Relaxed structures: As2Se3

In As2Se3, one As atom in 12 (6-fold site) was replaced by Na or Re. All runs used one cell of 30 atoms, in which the atoms and the lattice relaxed.

Na substituting for As (6-fold site) in As2Se3 (C2/m), 1 in 12, relaxed in r2SCAN+rVV10:
30
Lattice="-6.7984 -5.535 0.0626 -6.7984 5.535 0.0626 0.9131 0 -9.6093" pbc="T T T"
Se -0.945 0 -9.242
Se -7.701 -1.977 -9.083
Se -7.701 1.977 -9.083
As -10.042 -1.784 -8.293
As -10.042 1.784 -8.293
As -3.336 0 -8.179
Se -5.71 0 -6.849
Se -5.713 -3.718 -6.707
Se -5.713 3.718 -6.707
Se -2.528 -1.809 -6.398
Se -9.22 0 -6.385
Se -2.528 1.809 -6.398
As -4.717 -1.859 -5.382
As -4.717 1.859 -5.382
As -11.415 0 -5.324
As -7.939 -1.885 -4.095
As -1.179 0 -4.053
As -7.939 1.885 -4.095
Se -10.174 -1.917 -3.267
Se -10.174 1.917 -3.267
Se -3.397 0 -3.161
Se -6.89 0 -2.833
Se -6.955 -3.687 -2.631
Se -6.955 3.687 -2.631
Na -9.321 0 -1.347
As -2.654 -1.855 -1.187
As -2.654 1.855 -1.187
Se -5.041 -1.887 -0.336
Se -5.041 1.887 -0.336
Se -11.915 0 -0.131

Na substituting for As (6-fold site) in As2Se3 (C2/m), 1 in 12, relaxed in rVV10:
30
Lattice="-6.7091 -5.7321 0.2207 -6.7091 5.7321 0.2207 1.1229 0 -9.7873" pbc="T T T"
Se -0.639 0 -9.325
Se -7.332 -2.046 -9.027
Se -7.332 2.046 -9.027
As -9.753 -1.846 -8.205
As -3.137 0 -8.231
As -9.753 1.846 -8.205
Se -5.516 0 -6.873
Se -5.556 -3.847 -6.759
Se -5.556 3.847 -6.759
Se -2.275 -1.884 -6.378
Se -2.275 1.884 -6.378
Se -8.899 0 -6.251
As -4.522 -1.942 -5.352
As -4.522 1.942 -5.352
As -11.166 0 -5.199
As -1.07 0 -4.139
As -7.738 -1.94 -3.958
As -7.738 1.94 -3.958
Se -3.34 0 -3.222
Se -10.032 -1.95 -3.096
Se -10.032 1.95 -3.096
Se -6.674 0 -2.653
Se -6.743 -3.817 -2.492
Se -6.743 3.817 -2.492
As -2.556 -1.908 -1.113
Na -9.131 0 -1.125
As -2.556 1.908 -1.113
Se -5.026 -1.919 -0.239
Se -5.026 1.919 -0.239
Se -11.793 0 0.069

Re substituting for As (6-fold site) in As2Se3 (C2/m), 1 in 12, spin-polarized, relaxed in r2SCAN+rVV10:
30
Lattice="-6.7519 -5.6097 0.0433 -6.7519 5.6097 0.0433 0.8776 0 -9.4145" pbc="T T T"
Se -7.71 -1.773 -9.132
Se -0.891 0 -9.056
Se -7.71 1.773 -9.132
As -3.242 0 -8.115
As -10.002 -1.849 -8.022
As -10.002 1.849 -8.022
Se -5.703 -3.744 -6.676
Se -5.712 0 -6.677
Se -5.703 3.744 -6.676
Se -9.229 0 -6.179
Se -2.48 -1.882 -6.138
Se -2.48 1.882 -6.138
As -4.764 -1.864 -5.302
As -11.471 0 -5.253
As -4.764 1.864 -5.302
As -7.827 -1.946 -4.094
As -1.246 0 -4.132
As -7.827 1.946 -4.094
Se -3.45 0 -3.118
Se -10.04 -1.769 -3.014
Se -10.04 1.769 -3.014
Se -6.935 -3.773 -2.671
Se -6.935 3.773 -2.671
Se -7.106 0 -2.579
Re -9.34 0 -1.359
As -2.615 -1.855 -1.274
As -2.615 1.855 -1.274
Se -4.977 -1.854 -0.28
Se -4.977 1.854 -0.28
Se -11.604 0 -0.244

Re substituting for As (6-fold site) in As2Se3 (C2/m), 1 in 12, spin-polarized, relaxed in rVV10:
30
Lattice="-6.718 -5.7684 0.163 -6.718 5.7684 0.163 1.0388 0 -9.5989" pbc="T T T"
Se -7.467 -1.808 -9.161
Se -0.669 0 -9.193
Se -7.467 1.808 -9.161
As -3.101 0 -8.213
As -9.836 -1.916 -8.002
As -9.836 1.916 -8.002
Se -5.602 -3.847 -6.738
Se -5.614 0 -6.746
Se -5.602 3.847 -6.738
Se -2.314 -1.944 -6.18
Se -2.314 1.944 -6.18
Se -9.031 0 -6.091
As -4.679 -1.916 -5.321
As -4.679 1.916 -5.321
As -11.323 0 -5.139
As -1.154 0 -4.181
As -7.691 -1.989 -4.017
As -7.691 1.989 -4.017
Se -3.421 0 -3.143
Se -9.973 -1.804 -2.899
Se -9.973 1.804 -2.899
Se -6.807 -3.876 -2.544
Se -6.807 3.876 -2.544
Se -6.983 0 -2.437
As -2.549 -1.904 -1.25
Re -9.265 0 -1.213
As -2.549 1.904 -1.25
Se -4.997 -1.904 -0.209
Se -4.997 1.904 -0.209
Se -11.567 0 -0.094
